Hf3VTe8 (R-3m)

The starting structure is a calculated one from the Alexandria database (agm006024026).

rev-vdW-DF2: plane-wave DFT (VASP), gave the structure
HSE06+D3(BJ): hybrid DFT (VASP), at the rev-vdW-DF2 geometry
MN15-L: meta-GGA DFT (VASP), at the rev-vdW-DF2 geometry
r2SCAN+D3(BJ): meta-GGA DFT (GPAW), at the rev-vdW-DF2 geometry

Computing times, on virtual CPUs of a shared Intel Xeon server
Method | k-points | One run
rev-vdW-DF2 (VASP) | 5×5×5 | not given
MN15-L (VASP) | 5×5×5 | not given
r2SCAN+D3(BJ) (GPAW) | 5×5×5 | 13 min on 8 CPUs
HSE06+D3(BJ) (VASP) | 3×3×3 | not given
PBEsol+DMFT (w2dynamics) | 6×6×6 | not given
One run is the wall time to compute the 12-atom cell from scratch, at fixed geometry with those k-points, plus any analysis of its bands, orbitals and charges, which differs between methods. DMFT's k-points and times are for primitive cells, which can have fewer atoms, and one run covers its bands and all the iterations of its loop.

MN15-L is a nonseparable meta-GGA of the Minnesota family, fitted mostly to molecules. The density of states is a broadened average over interpolated bands, and can be 20% or more from the value at the Fermi level itself. The spins were started parallel, and another order may lie lower.

The crystal is trigonal (R-3m). Its primitive cell in extended XYZ format, in Å:
12
Lattice="6.6302 -3.8281 0.0492 6.6302 3.8281 0.0492 -4.4717 0 6.9177" pbc="T T T"
V 6.63 0 0.049
Te 2.196 0 1.849
Te 6.592 0 5.167
Te 0.046 0 5.187
Te 8.743 0 1.829
Te 3.235 -1.841 5.211
Te 5.554 1.841 1.805
Te 5.554 -1.841 1.805
Te 3.235 1.841 5.211
Hf 0 0 0
Hf 3.315 1.914 0.025
Hf 3.315 -1.914 0.025

Formation energy (eV/atom): rev-vdW-DF2 gives −0.644
Spin moment per atom (μB): rev-vdW-DF2 gives 0.00, HSE06+D3(BJ) gives 0.12, MN15-L gives 0.14, r2SCAN+D3(BJ) gives 0.14
Volume per atom (Å³): rev-vdW-DF2 gives 29.40
Density of states within 0.4 eV of E_F (states/eV per atom): rev-vdW-DF2 gives 0.57, MN15-L gives 0.39, r2SCAN+D3(BJ) gives 0.39

It has no band gap in rev-vdW-DF2, and the states at the Fermi level are mainly V d. With 6×6×6 k-points in place of 5×5×5, rev-vdW-DF2 converged to another spin state. Dynamical mean-field theory (PBEsol+DMFT in w2dynamics; U = 4.9 eV and J = 0.64 eV on V d; a static U of 2 eV on Te p) describes the paramagnet at 600 K. Such results depend on U and J, and some true Mott insulators stay metals. The paramagnet is a metal whose quasiparticles are damped, so its mass enhancement is rough. It has a mass enhancement of 2.7 and unscreened d moments of up to 2.0 μB.